HfMoIr2Si2 (Pmn21)

HfMoIr2Si2 was derived from ZrMoIr2Si2 (Pmn21; itself made from TaIrSi by substitution) by replacing Zr by Hf.

Method
r2SCAN: meta-GGA DFT (VASP), gave the structure
PBEsol: plane-wave DFT (VASP), relaxed for itself
MACE-MPA-0: machine-learned potential, relaxed for itself

Computing times, on virtual CPUs of a shared Intel Xeon server
Method | k-points | One run
r2SCAN (VASP) | 8×5×4 | 3.6 min on 4 CPUs
PBEsol (VASP) | 8×5×4 | 4.1 min on 1 CPU
SCAN (VASP) | 8×5×4 | 6.1 min on 2 CPUs
MACE-MPA-0 | n/a | under 1 s on 1 CPU
One run is the wall time to compute the 12-atom cell from scratch, at fixed geometry with those k-points, plus any analysis of its bands, orbitals and charges, which differs between methods.

The density of states is a broadened average over interpolated bands, and can be 20% or more from the value at the Fermi level itself.

Structure
data_HfMoIr2Si2
_symmetry_space_group_name_H-M 'Pmn21'
_symmetry_Int_Tables_number 31
_cell_length_a 3.786
_cell_length_b 6.443
_cell_length_c 7.307
_cell_angle_alpha 90
_cell_angle_beta 90
_cell_angle_gamma 90
loop_
_atom_site_label
_atom_site_fract_x
_atom_site_fract_y
_atom_site_fract_z
Si1 0 0.4878 0.6248
Si2 0 0.9696 0.8763
Hf1 0 0.73 0.3253
Mo1 0 0.2219 0.1709
Ir1 0 0.1082 0.5661
Ir2 0 0.5979 0.9366

Stability
At 0 K, MACE-MPA-0 finds no imaginary vibration in a supercell of 48 atoms.

Properties
Property | Method and value
Formation energy (eV/atom) | r2SCAN gives −0.882, PBEsol gives −0.870, MACE-MPA-0 gives −0.837
Volume per atom (Å³) | r2SCAN gives 14.85, PBEsol gives 14.69, MACE-MPA-0 gives 14.94
Bulk modulus (GPa) | MACE-MPA-0 gives 240
Density of states within 0.4 eV of E_F (states/eV per atom) | r2SCAN gives 0.50, PBEsol gives 0.56

It has no band gap in r2SCAN, and the states at the Fermi level are mainly Mo d and Ir d.